Hf3Co3Cu4 (P3m1)

This crystal was modelled from Ti3Co3Cu4 (P3m1; itself made from Ti by substitution) by replacing Ti by Hf.

How was it computed?
Structure relaxed by PBEsol in the program VASP. Also run on that structure: r2SCAN (VASP). Relaxed separately: the machine-learned potential PET-OMat-S.

Computing times, on virtual CPUs of a shared Intel Xeon server
Method | k-points | One run
PBEsol (VASP) | 14×14×2 | 3.8 min on 12 CPUs
r2SCAN (VASP) | 14×14×2 | 14 min on 12 CPUs
PET-OMat-S | n/a | under 1 s on 1 CPU
One run is the wall time to compute the 10-atom cell from scratch, at fixed geometry with those k-points, plus any analysis of its bands, orbitals and charges, which differs between methods.

A machine-learned potential finds that this structure, once disturbed, distorts and gains at least 339 meV per atom. The spins were started parallel, and another order may lie lower.

Where are the atoms?
data_Hf3Co3Cu4
_symmetry_space_group_name_H-M 'P3m1'
_symmetry_Int_Tables_number 156
_cell_length_a 2.755
_cell_length_b 2.755
_cell_length_c 21.561
_cell_angle_alpha 90
_cell_angle_beta 90
_cell_angle_gamma 120
loop_
_atom_site_label
_atom_site_fract_x
_atom_site_fract_y
_atom_site_fract_z
Hf1 0.3333 0.6667 0.0533
Hf2 0.3333 0.6667 0.4394
Hf3 0.3333 0.6667 0.6586
Co1 0.6667 0.3333 0.1594
Co2 0.3333 0.6667 0.2407
Co3 0.3333 0.6667 0.8562
Cu1 0.6667 0.3333 0.3312
Cu2 0.6667 0.3333 0.549
Cu3 0.6667 0.3333 0.7667
Cu4 0.6667 0.3333 0.9456

What does the calculation predict?
Method | Formation energy (eV/atom) | Spin moment per atom (μB) | Volume per atom (Å³) | Bulk modulus (GPa)
PBEsol | 0.317 | 0.51 | 14.17 | n/a
PET-OMat-S | 0.293 | n/a | 14.90 | 112
r2SCAN | n/a | 0.57 | n/a | n/a

It has no band gap in PBEsol, and the states at the Fermi level are mainly Co d and Hf d.

What is known of its stability?
At 0 K, PET-OMat-S finds it unstable, with imaginary vibration in a supercell of 40 atoms (down to 51i cm⁻¹). In PBEsol it is unstable against its elements.